Relaxed structures from a DFT study of Ca on Ga's site in Ga2O3 (C2/m)

They can include metastable forms and reference structures, such as a clean host or a free molecule. Learned potentials proposed many of the starting structures, and made any amorphous part.

A periodic cell (CaGa31O48, charge -1), relaxed in HSE06:
80
Lattice="7.5168 1.5199 -5.6385 -6.1282 7.5993 -0.0024 4.7396 7.5993 5.6432" pbc="T T T"
O 3.406 6.046 -5.287
Ga 5.318 3.017 -4.605
Ga 5.325 6.041 -4.586
O 7.224 3.05 -4.261
O 1.085 7.576 -4.262
Ga 8.234 4.555 -3.966
Ga 2.098 6.072 -3.976
Ga 2.057 9.111 -4.008
O 4.981 1.503 -3.45
O 4.969 4.501 -3.438
O 4.828 7.347 -3.32
O 2.516 3.049 -2.224
O 2.484 6.073 -2.193
O 8.725 7.574 -2.156
O 2.542 9.105 -2.23
O 2.523 12.166 -2.186
Ga 5.449 4.553 -1.674
Ga -0.714 6.061 -1.668
Ga -0.712 9.141 -1.672
Ga 5.43 10.682 -1.65
Ga 5.426 7.551 -1.639
O 6.4 9.116 -1.459
O 0.285 4.551 -1.381
O 0.248 7.602 -1.356
O 0.315 10.636 -1.384
O 6.442 6.058 -1.319
O 6.436 12.178 -1.338
Ga 2.19 1.524 -1.051
Ga 8.325 9.121 -1.06
Ga 2.219 10.632 -1.063
Ga 2.196 4.553 -1.049
Ga 8.337 6.067 -1.018
Ga 2.179 7.597 -1.049
O 4.111 4.585 -0.376
O -2.065 5.914 -0.429
O 10.232 9.109 -0.357
O -2.066 9.283 -0.436
O 4.104 13.662 -0.361
O 4.089 7.611 -0.349
O 4.104 10.644 -0.346
O -4.25 7.596 0.242
O 2.01 3.071 0.34
O 2.069 6.063 0.34
O 2.073 9.148 0.33
O 8.167 7.606 0.361
O 8.154 10.614 0.357
O 2.043 12.155 0.373
Ga 3.944 6.104 1.024
Ga 3.94 9.125 1.038
Ga -2.201 10.675 1.029
Ga 3.927 12.155 1.05
Ga 3.931 15.185 1.037
Ca -2.173 7.596 1.132
O 5.848 9.113 1.34
O -0.264 4.571 1.408
O 5.847 6.093 1.376
O -0.057 7.601 1.44
O -0.271 10.623 1.377
O 5.831 12.156 1.377
Ga 0.8 6.054 1.696
Ga 6.844 7.604 1.67
Ga 0.799 9.147 1.688
Ga 6.82 10.64 1.654
Ga 0.689 12.16 1.655
O 3.583 4.613 2.182
O 3.568 7.615 2.2
O 3.569 10.637 2.205
O 3.576 13.673 2.196
O -2.692 9.369 2.307
O 1.136 12.149 3.422
O 1.194 15.202 3.424
O 1.205 9.146 3.474
Ga 4.049 7.597 3.974
Ga 4.026 10.643 3.982
Ga -2.093 12.15 3.952
O 5.019 9.129 4.219
O -1.109 13.666 4.228
Ga 0.816 10.654 4.611
Ga 0.805 13.674 4.59
O 2.707 10.613 5.298

A periodic cell (CaGa31O48, net moment 1 μB), relaxed in HSE06:
80
Lattice="7.5168 1.5199 -5.6385 -6.1282 7.5993 -0.0024 4.7396 7.5993 5.6432" pbc="T T T"
O 3.393 6.04 -5.278
Ga 5.307 3.015 -4.598
Ga 5.301 6.032 -4.592
O 7.205 3.047 -4.273
O 1.055 7.568 -4.232
Ga 8.22 4.539 -3.979
Ga 2.075 6.066 -3.985
Ga 2.021 9.104 -4.017
O 5.004 1.49 -3.425
O 4.972 4.5 -3.435
O 4.86 7.341 -3.311
O 2.514 3.05 -2.232
O 2.455 6.088 -2.197
O 8.69 7.598 -2.184
O 2.499 9.093 -2.234
O 2.522 12.165 -2.203
Ga 5.45 4.553 -1.671
Ga -0.74 6.044 -1.647
Ga 5.452 7.55 -1.633
Ga -0.734 9.16 -1.647
Ga 5.432 10.69 -1.645
O 6.427 9.122 -1.536
O 0.283 4.553 -1.379
O 0.317 10.636 -1.376
O 6.451 6.051 -1.314
O 6.432 12.188 -1.328
Ga 2.179 1.53 -1.057
Ga 2.199 4.548 -1.061
O 0.202 7.601 -1.11
Ga 2.235 7.599 -1.051
Ga 2.224 10.64 -1.081
Ga 8.339 6.06 -1.027
Ga 8.328 9.126 -1.038
O 4.105 4.59 -0.38
O -2.086 5.909 -0.421
O 4.109 7.612 -0.351
O 10.22 9.116 -0.362
O -2.084 9.29 -0.427
O 4.1 10.639 -0.352
O 4.085 13.673 -0.366
O -4.288 7.595 0.237
O 2.004 3.082 0.338
O 2.089 6.074 0.332
O 2.092 9.144 0.321
O 8.169 7.615 0.355
O 8.155 10.607 0.353
O 2.052 12.164 0.374
Ga 3.964 6.108 1.028
Ga 3.959 9.132 1.041
Ga -2.217 10.685 1.032
Ga 3.917 15.185 1.036
Ca -2.254 7.597 1.127
Ga 3.916 12.156 1.057
O 0 7.604 1.291
O 5.858 9.12 1.315
O -0.27 4.561 1.389
O 5.851 6.112 1.377
O -0.267 10.649 1.361
O 5.814 12.151 1.376
Ga 6.819 10.648 1.648
Ga 0.694 12.187 1.649
Ga 0.862 5.963 1.678
Ga 6.851 7.617 1.67
Ga 0.858 9.246 1.671
O 3.575 4.624 2.186
O 3.572 7.622 2.194
O 3.551 10.634 2.205
O 3.588 13.687 2.217
O -2.655 9.378 2.309
O 1.165 9.132 3.448
O 1.122 12.157 3.419
O 1.185 15.208 3.426
Ga 4.042 7.603 3.971
Ga 4.023 10.646 3.981
Ga -2.097 12.156 3.956
O 5.016 9.133 4.215
O -1.12 13.673 4.24
Ga 0.808 10.666 4.607
Ga 0.79 13.68 4.586
O 2.69 10.614 5.285

A periodic cell (CaGa31O48, charge +1), relaxed in DD-RSH-CAM:
80
Lattice="7.5168 1.5199 -5.6385 -6.1282 7.5993 -0.0024 4.7396 7.5993 5.6432" pbc="T T T"
Ga 5.367 5.932 -4.771
Ga 5.364 2.987 -4.66
O 7.357 2.956 -4.307
O 1.05 7.59 -4.282
O 3.582 8.029 -4.126
Ga 8.246 4.54 -3.993
Ga 2.175 6.155 -4.022
Ga 1.921 9.027 -3.651
O 5.042 1.523 -3.47
O 5.058 4.511 -3.511
O 4.699 7.453 -3.432
O 2.53 3.221 -2.347
O 2.467 6.187 -2.196
O 8.665 7.579 -2.157
O 2.462 12.185 -2.203
O 2.451 9.148 -1.974
Ga 5.416 4.592 -1.718
Ga -0.682 6.081 -1.728
Ga -0.712 9.19 -1.69
Ga 5.347 10.707 -1.711
Ga 5.351 7.639 -1.565
O 6.334 9.152 -1.484
O 0.307 4.595 -1.379
O 6.358 6.144 -1.441
O 0.278 10.689 -1.388
O 6.402 12.161 -1.397
Ga 2.243 1.758 -1.29
O 0.191 7.638 -1.303
Ga 2.209 4.667 -1.072
Ga 8.301 6.087 -1.051
Ga 8.302 9.106 -1.066
Ga 2.178 10.712 -0.958
Ga 2.119 7.621 -0.892
O -2.095 5.876 -0.513
O -2.147 9.331 -0.542
O 4.095 4.637 -0.397
O 10.254 9.105 -0.381
O 4.079 13.694 -0.388
O 4.061 7.641 -0.29
O 4.088 10.689 -0.339
O 2.014 3.128 0.291
O 8.18 10.589 0.318
O 2.023 12.194 0.341
O 8.197 13.506 0.261
O 2.071 6.1 0.381
O 8.148 7.623 0.364
O 2.076 9.177 0.459
Ca -2.098 7.674 0.923
Ga -2.248 10.732 1.021
Ga 3.965 12.2 1.023
Ga 3.914 15.192 0.993
Ga 3.962 6.136 1.061
Ga 3.948 9.159 1.087
O -0.327 10.595 1.315
O 5.864 12.258 1.317
O -0.293 4.559 1.371
O 5.875 6.104 1.376
O 5.879 9.145 1.374
O -0.074 7.575 1.457
Ga 6.801 10.721 1.534
Ga 0.638 12.122 1.562
Ga 0.771 6.031 1.703
Ga 6.844 7.62 1.692
Ga 0.741 9.139 1.712
O 3.635 4.647 2.203
O -2.725 9.349 2.221
O 3.682 10.686 2.201
O 3.565 13.699 2.168
O 3.682 7.63 2.253
O 1.13 12.011 3.309
O 1.16 9.096 3.466
O 1.097 15.2 3.527
Ga 4.125 7.602 4.02
Ga 4.11 10.656 3.961
Ga -2.074 12.172 3.983
O 5.113 9.139 4.28
O -1.022 13.665 4.328
Ga 0.871 13.459 4.405
Ga 0.778 10.556 4.574
O 2.772 10.543 5.232

A periodic cell (CaGa31O48, charge -1), relaxed in DD-RSH-CAM:
80
Lattice="7.5168 1.5199 -5.6385 -6.1282 7.5993 -0.0024 4.7396 7.5993 5.6432" pbc="T T T"
O 3.411 6.044 -5.277
Ga 5.325 3.017 -4.612
Ga 5.331 6.037 -4.594
O 7.23 3.05 -4.27
O 1.091 7.575 -4.272
Ga 8.229 4.554 -3.97
Ga 2.092 6.071 -3.978
Ga 2.049 9.11 -4.011
O 5.022 1.503 -3.454
O 5.011 4.499 -3.441
O 4.874 7.341 -3.321
O 2.475 3.052 -2.219
O 2.45 6.076 -2.19
O 8.683 7.573 -2.152
O 2.5 9.105 -2.226
O 2.49 12.161 -2.185
Ga 5.455 4.554 -1.671
Ga -0.709 6.059 -1.667
Ga -0.707 9.143 -1.67
Ga 5.431 7.548 -1.631
Ga 5.434 10.684 -1.643
O 0.278 4.55 -1.373
O 6.392 9.116 -1.447
O 0.308 10.637 -1.375
O 6.438 6.057 -1.31
O 0.239 7.602 -1.349
O 6.429 12.179 -1.326
Ga 8.318 9.12 -1.052
Ga 2.211 10.631 -1.054
Ga 2.18 1.525 -1.047
Ga 2.188 4.555 -1.042
Ga 8.331 6.064 -1.013
Ga 2.171 7.598 -1.041
O -2.076 9.294 -0.453
O 4.104 4.587 -0.387
O -2.075 5.904 -0.446
O 4.081 7.609 -0.357
O 10.225 9.109 -0.367
O 4.095 10.645 -0.354
O 4.096 13.662 -0.371
O -4.25 7.597 0.247
O 2.016 3.074 0.349
O 2.081 9.15 0.342
O 2.078 6.063 0.352
O 8.175 7.603 0.372
O 8.161 10.613 0.369
O 2.051 12.156 0.385
Ga 3.951 6.104 1.019
Ga 3.946 9.124 1.031
Ga -2.194 10.68 1.023
Ga 3.935 12.155 1.043
Ga 3.938 15.184 1.031
Ca -2.164 7.596 1.109
O 5.852 9.115 1.334
O -0.255 4.569 1.399
O 5.854 6.093 1.368
O -0.043 7.601 1.438
O -0.262 10.625 1.369
O 5.838 12.155 1.371
Ga 0.797 6.053 1.694
Ga 6.837 7.604 1.663
Ga 0.795 9.149 1.687
Ga 6.815 10.639 1.653
Ga 0.685 12.161 1.653
O 3.625 4.615 2.18
O 3.608 7.615 2.196
O 3.61 10.637 2.201
O 3.616 13.673 2.192
O -2.647 9.375 2.307
O 1.095 12.148 3.425
O 1.151 15.203 3.424
O 1.163 9.146 3.479
Ga 4.052 7.598 3.976
Ga 4.031 10.643 3.984
Ga -2.085 12.151 3.956
O 5.01 9.129 4.23
O -1.118 13.669 4.238
Ga 0.808 10.655 4.618
Ga 0.796 13.675 4.594
O 2.699 10.61 5.286

A periodic cell (CaGa31O48, net moment 1 μB), relaxed in DD-RSH-CAM:
80
Lattice="7.5168 1.5199 -5.6385 -6.1282 7.5993 -0.0024 4.7396 7.5993 5.6432" pbc="T T T"
O 3.4 6.037 -5.276
Ga 5.321 3.012 -4.605
Ga 5.316 6.029 -4.596
O 7.219 3.037 -4.28
O 1.076 7.564 -4.256
Ga 8.223 4.523 -3.976
Ga 2.078 6.062 -3.983
Ga 2.025 9.098 -4.018
O 5.033 1.491 -3.437
O 5.012 4.496 -3.44
O 4.881 7.335 -3.325
O 2.482 3.049 -2.229
O 2.43 6.08 -2.191
O 8.676 7.587 -2.157
O 2.476 9.095 -2.229
O 2.494 12.162 -2.194
Ga 5.456 4.549 -1.67
Ga -0.721 6.054 -1.652
Ga -0.715 9.144 -1.653
Ga 5.44 7.544 -1.639
Ga 5.429 10.689 -1.648
O 6.417 9.119 -1.549
O 0.274 4.549 -1.37
O 0.31 10.634 -1.365
O 6.442 6.052 -1.307
O 6.426 12.181 -1.33
O 0.204 7.599 -1.163
Ga 2.174 1.529 -1.053
Ga 2.186 4.545 -1.061
Ga 2.191 7.595 -1.056
Ga 2.214 10.635 -1.072
Ga 8.329 6.056 -1.005
Ga 8.326 9.121 -1.019
O 4.1 4.593 -0.386
O -2.087 5.903 -0.432
O 4.09 7.611 -0.366
O 10.222 9.11 -0.365
O -2.084 9.297 -0.44
O 4.093 10.636 -0.361
O 4.086 13.665 -0.371
O -4.274 7.596 0.242
O 2.009 3.083 0.343
O 2.085 6.074 0.347
O 2.087 9.145 0.338
O 8.172 7.61 0.366
O 8.158 10.604 0.361
O 2.053 12.158 0.385
Ga 3.969 6.11 1.014
Ga 3.966 9.124 1.025
Ga -2.209 10.69 1.018
Ga 3.933 15.181 1.032
Ca -2.238 7.597 1.111
Ga 3.928 12.155 1.051
O 5.863 9.119 1.298
O -0.249 4.553 1.394
O 5.854 6.114 1.367
O 0.029 7.603 1.428
O -0.254 10.653 1.368
O 5.825 12.149 1.367
Ga 6.814 10.643 1.65
Ga 0.901 5.92 1.713
Ga 6.845 7.617 1.671
Ga 0.895 9.287 1.704
Ga 0.69 12.199 1.656
O 3.602 4.627 2.179
O 3.604 7.62 2.189
O 3.586 10.627 2.197
O 3.619 13.68 2.207
O -2.641 9.385 2.299
O 1.098 12.148 3.426
O 1.152 15.207 3.428
O 1.153 9.135 3.473
Ga 4.05 7.6 3.971
Ga 4.024 10.642 3.982
Ga -2.09 12.154 3.955
O 5.008 9.131 4.222
O -1.124 13.67 4.242
Ga 0.798 10.665 4.628
Ga 0.787 13.674 4.59
O 2.688 10.608 5.283
